Computed properties of InGa4BN6 (P3m1)

This crystal was built from InGa4AlN6 (P3m1; itself made from GaN by substitution) by replacing Al by B.

Structure relaxed by PBEsol in the program Quantum ESPRESSO. Relaxed separately: the machine-learned potential MACE-MPA-0.

Computing times, on virtual CPUs of a shared server
Method | k-points | One run
PBEsol (Quantum ESPRESSO) | 9×9×2 | 2.1 min on 8 CPUs
MACE-MPA-0 | n/a | under 1 s on 1 CPU
One run is the wall time to compute the 12-atom cell from scratch, at fixed geometry with those k-points, plus any analysis of its bands, orbitals and charges, which differs between methods.

A machine-learned potential finds that this structure, once disturbed, distorts and gains at least 113 meV per atom.

The crystal is trigonal (P3m1). Its primitive cell in extended XYZ format, in Å:
12
Lattice="3.1463 0 0 -1.5731 2.7248 0 0 0 15.5587" pbc="T T T"
N 0 0 4.346
N 1.573 0.908 1.73
N 0 0 10.04
N 1.573 0.908 6.931
N 0 0 14.686
N 1.573 0.908 12.669
B 0 0 13.183
Ga 0 0 2.419
Ga 1.573 0.908 5.031
Ga 1.573 0.908 10.723
Ga 1.573 0.908 15.36
In 0 0 7.902

In has 4 N at 2.06 to 2.14 Å; Ga has 4 N at 1.90 to 1.95 Å; B has 4 N at 1.50 to 1.89 Å.

Property | PBEsol | MACE-MPA-0
Band gap (eV) | 0.88 | n/a
Formation energy (eV/atom) | −0.375 | −0.285
Volume per atom (Å³) | 11.12 | 11.34

In PBEsol the gap is direct; the valence edge is mainly N p. The tight-binding model GFN1-xTB disagrees on the volume per atom, giving 12.19 Å³.

At 0 K, MACE-MPA-0 finds it unstable, with imaginary vibration at the zone centre (down to 125i cm⁻¹).